Relaxed structures: Pb2H3Br

In Pb2H3Br, every Br atom was replaced by Cl or I. Each began in the structure of Pb2H3Br, and the atoms and the lattice relaxed within its symmetry.

Pb2H3Br (P-3m1), unstable to distortion according to a learned potential, relaxed in r2SCAN (VASP):
{"group": "P-3m1", "cell": {"a": 4.152, "c": 7.208}, "sites": [["Br", "1b", 0, 0, 0.5], ["H", "1a", 0, 0, 0], ["H", "2d", "1/3", "2/3", 0.8786], ["Pb", "2d", "1/3", "2/3", 0.1815]]}

Pb2H3Br (P-3m1), unstable to distortion according to a learned potential, relaxed in LDA (GPAW):
{"group": "P-3m1", "cell": {"a": 4.042, "c": 6.957}, "sites": [["Br", "1b", 0, 0, 0.5], ["H", "1a", 0, 0, 0], ["H", "2d", "1/3", "2/3", 0.8689], ["Pb", "2d", "1/3", "2/3", 0.184]]}

Pb2H3Br (P-3m1), unstable to distortion according to a learned potential, relaxed in revTPSS (VASP):
{"group": "P-3m1", "cell": {"a": 4.126, "c": 7.167}, "sites": [["Br", "1b", 0, 0, 0.5], ["H", "1a", 0, 0, 0], ["H", "2d", "1/3", "2/3", 0.8724], ["Pb", "2d", "1/3", "2/3", 0.183]]}

Pb2H3Cl (P-3m1), unstable to distortion according to a learned potential, relaxed in PBEsol (VASP):
{"group": "P-3m1", "cell": {"a": 4.062, "c": 6.807}, "sites": [["Cl", "1b", 0, 0, 0.5], ["H", "1a", 0, 0, 0], ["H", "2d", "1/3", "2/3", 0.8701], ["Pb", "2d", "1/3", "2/3", 0.1913]]}

Pb2H3Cl (P-3m1), unstable to distortion according to a learned potential, relaxed in LDA (GPAW):
{"group": "P-3m1", "cell": {"a": 4.012, "c": 6.685}, "sites": [["Cl", "1b", 0, 0, 0.5], ["H", "1a", 0, 0, 0], ["H", "2d", "1/3", "2/3", 0.8663], ["Pb", "2d", "1/3", "2/3", 0.1925]]}

Pb2H3I (P-3m1), unstable to distortion according to a learned potential, relaxed in PBEsol (VASP):
{"group": "P-3m1", "cell": {"a": 4.148, "c": 7.422}, "sites": [["H", "1a", 0, 0, 0], ["H", "2d", "1/3", "2/3", 0.8737], ["I", "1b", 0, 0, 0.5], ["Pb", "2d", "1/3", "2/3", 0.1724]]}

Pb2H3I (P-3m1), unstable to distortion according to a learned potential, relaxed in LDA (GPAW):
{"group": "P-3m1", "cell": {"a": 4.099, "c": 7.318}, "sites": [["H", "1a", 0, 0, 0], ["H", "2d", "1/3", "2/3", 0.871], ["I", "1b", 0, 0, 0.5], ["Pb", "2d", "1/3", "2/3", 0.1727]]}

Pb2H3I (P-3m1), unstable to distortion according to a learned potential, relaxed in revTPSS (VASP):
{"group": "P-3m1", "cell": {"a": 4.184, "c": 7.529}, "sites": [["H", "1a", 0, 0, 0], ["H", "2d", "1/3", "2/3", 0.874], ["I", "1b", 0, 0, 0.5], ["Pb", "2d", "1/3", "2/3", 0.1724]]}

Pb2H3Cl (P-3m1), held on the lattice of Pb2H3Br, relaxed in r2SCAN (VASP):
{"group": "P-3m1", "cell": {"a": 4.152, "c": 7.208}, "sites": [["Cl", "1b", 0, 0, 0.5], ["H", "1a", 0, 0, 0], ["H", "2d", "1/3", "2/3", 0.8843], ["Pb", "2d", "1/3", "2/3", 0.1854]]}

Pb2H3Cl (P-3m1), held on the lattice of Pb2H3Br, relaxed in PBEsol (VASP):
{"group": "P-3m1", "cell": {"a": 4.092, "c": 7.067}, "sites": [["Cl", "1b", 0, 0, 0.5], ["H", "1a", 0, 0, 0], ["H", "2d", "1/3", "2/3", 0.8794], ["Pb", "2d", "1/3", "2/3", 0.1878]]}

Pb2H3Cl (P-3m1), held on the lattice of Pb2H3Br, relaxed in LDA (GPAW):
{"group": "P-3m1", "cell": {"a": 4.041, "c": 6.958}, "sites": [["Cl", "1b", 0, 0, 0.5], ["H", "1a", 0, 0, 0], ["H", "2d", "1/3", "2/3", 0.8769], ["Pb", "2d", "1/3", "2/3", 0.189]]}
